Relaxed structures: Mg5Au3

In Mg5Au3, every Au atom was replaced by Cu, Ag or Pt. Each began in the structure of Mg5Au3, and the atoms and the lattice relaxed within its symmetry.

Mg5Au3 (Cmmm), relaxed in HISS (doubtful: differences from other cells or methods may come from unequal k-meshes, smearings or other settings):
{"group": "Cmmm", "cell": {"a": 6.997, "b": 9.337, "c": 4.531}, "sites": [["Au", "2b", 0, 0.5, 0], ["Au", "4j", 0, 0.2153, 0.5], ["Mg", "2a", 0, 0, 0], ["Mg", "4e", 0.25, 0.25, 0], ["Mg", "4h", 0.2189, 0.5, 0.5]]}

Mg5Au3 (Cmmm), relaxed in HSE06 (doubtful: differences from other cells or methods may come from unequal k-meshes, smearings or other settings):
{"group": "Cmmm", "cell": {"a": 6.992, "b": 9.359, "c": 4.531}, "sites": [["Au", "2b", 0, 0.5, 0], ["Au", "4j", 0, 0.2128, 0.5], ["Mg", "2a", 0, 0, 0], ["Mg", "4e", 0.25, 0.25, 0], ["Mg", "4h", 0.2178, 0.5, 0.5]]}

Mg5Cu3 (Cmmm), relaxed in HISS (doubtful: differences from other cells or methods may come from unequal k-meshes, smearings or other settings):
{"group": "Cmmm", "cell": {"a": 6.946, "b": 9.077, "c": 4.391}, "sites": [["Cu", "2b", 0, 0.5, 0], ["Cu", "4j", 0, 0.2332, 0.5], ["Mg", "2a", 0, 0, 0], ["Mg", "4e", 0.25, 0.25, 0], ["Mg", "4h", 0.2204, 0.5, 0.5]]}

Mg5Cu3 (Cmmm), relaxed in HSE06 (doubtful: differences from other cells or methods may come from unequal k-meshes, smearings or other settings):
{"group": "Cmmm", "cell": {"a": 6.953, "b": 9.067, "c": 4.385}, "sites": [["Cu", "2b", 0, 0.5, 0], ["Cu", "4j", 0, 0.2318, 0.5], ["Mg", "2a", 0, 0, 0], ["Mg", "4e", 0.25, 0.25, 0], ["Mg", "4h", 0.2199, 0.5, 0.5]]}

Mg5Ag3 (Cmmm), relaxed in r2SCAN (doubtful: the k-mesh, or the interpolation on it, may be too coarse):
{"group": "Cmmm", "cell": {"a": 6.83, "b": 9.449, "c": 4.671}, "sites": [["Ag", "2b", 0, 0.5, 0], ["Ag", "4j", 0, 0.2334, 0.5], ["Mg", "2a", 0, 0, 0], ["Mg", "4e", 0.25, 0.25, 0], ["Mg", "4h", 0.2281, 0.5, 0.5]]}

Mg5Ag3 (Cmmm), relaxed in HISS (doubtful: differences from other cells or methods may come from unequal k-meshes, smearings or other settings):
{"group": "Cmmm", "cell": {"a": 6.58, "b": 9.75, "c": 4.813}, "sites": [["Ag", "2b", 0, 0.5, 0], ["Ag", "4j", 0, 0.2383, 0.5], ["Mg", "2a", 0, 0, 0], ["Mg", "4e", 0.25, 0.25, 0], ["Mg", "4h", 0.2329, 0.5, 0.5]]}

Mg5Ag3 (Cmmm), relaxed in HSE06 (doubtful: differences from other cells or methods may come from unequal k-meshes, smearings or other settings):
{"group": "Cmmm", "cell": {"a": 6.572, "b": 9.737, "c": 4.806}, "sites": [["Ag", "2b", 0, 0.5, 0], ["Ag", "4j", 0, 0.237, 0.5], ["Mg", "2a", 0, 0, 0], ["Mg", "4e", 0.25, 0.25, 0], ["Mg", "4h", 0.2321, 0.5, 0.5]]}

Mg5Pt3 (Cmmm), relaxed in HISS (doubtful: it relaxed to a cell whose proportions differ from the given one's by over 8%):
{"group": "Cmmm", "cell": {"a": 7.336, "b": 8.447, "c": 4.269}, "sites": [["Mg", "2a", 0, 0, 0], ["Mg", "4e", 0.25, 0.25, 0], ["Mg", "4h", 0.2153, 0.5, 0.5], ["Pt", "2b", 0, 0.5, 0], ["Pt", "4j", 0, 0.2235, 0.5]]}

Mg5Pt3 (Cmmm), relaxed in HSE06 (doubtful: it relaxed to a cell whose proportions differ from the given one's by over 8%):
{"group": "Cmmm", "cell": {"a": 7.337, "b": 8.47, "c": 4.271}, "sites": [["Mg", "2a", 0, 0, 0], ["Mg", "4e", 0.25, 0.25, 0], ["Mg", "4h", 0.2154, 0.5, 0.5], ["Pt", "2b", 0, 0.5, 0], ["Pt", "4j", 0, 0.2228, 0.5]]}

Mg5Cu3 (Cmmm), held on the lattice of Mg5Au3, relaxed in r2SCAN (doubtful: the k-mesh, or the interpolation on it, may be too coarse):
{"group": "Cmmm", "cell": {"a": 6.983, "b": 9.29, "c": 4.51}, "sites": [["Cu", "2b", 0, 0.5, 0], ["Cu", "4j", 0, 0.2274, 0.5], ["Mg", "2a", 0, 0, 0], ["Mg", "4e", 0.25, 0.25, 0], ["Mg", "4h", 0.2177, 0.5, 0.5]]}

Mg5Cu3 (Cmmm), held on the lattice of Mg5Au3, relaxed in PBEsol (doubtful: the k-mesh, or the interpolation on it, may be too coarse):
{"group": "Cmmm", "cell": {"a": 6.994, "b": 9.207, "c": 4.494}, "sites": [["Cu", "2b", 0, 0.5, 0], ["Cu", "4j", 0, 0.2266, 0.5], ["Mg", "2a", 0, 0, 0], ["Mg", "4e", 0.25, 0.25, 0], ["Mg", "4h", 0.2165, 0.5, 0.5]]}

Mg5Cu3 (Cmmm), held on the lattice of Mg5Au3, relaxed in HISS (doubtful: differences from other cells or methods may come from unequal k-meshes, smearings or other settings):
{"group": "Cmmm", "cell": {"a": 6.996, "b": 9.338, "c": 4.532}, "sites": [["Cu", "2b", 0, 0.5, 0], ["Cu", "4j", 0, 0.2305, 0.5], ["Mg", "2a", 0, 0, 0], ["Mg", "4e", 0.25, 0.25, 0], ["Mg", "4h", 0.2196, 0.5, 0.5]]}

Mg5Cu3 (Cmmm), held on the lattice of Mg5Au3, relaxed in HSE06 (doubtful: differences from other cells or methods may come from unequal k-meshes, smearings or other settings):
{"group": "Cmmm", "cell": {"a": 6.991, "b": 9.359, "c": 4.531}, "sites": [["Cu", "2b", 0, 0.5, 0], ["Cu", "4j", 0, 0.2285, 0.5], ["Mg", "2a", 0, 0, 0], ["Mg", "4e", 0.25, 0.25, 0], ["Mg", "4h", 0.219, 0.5, 0.5]]}
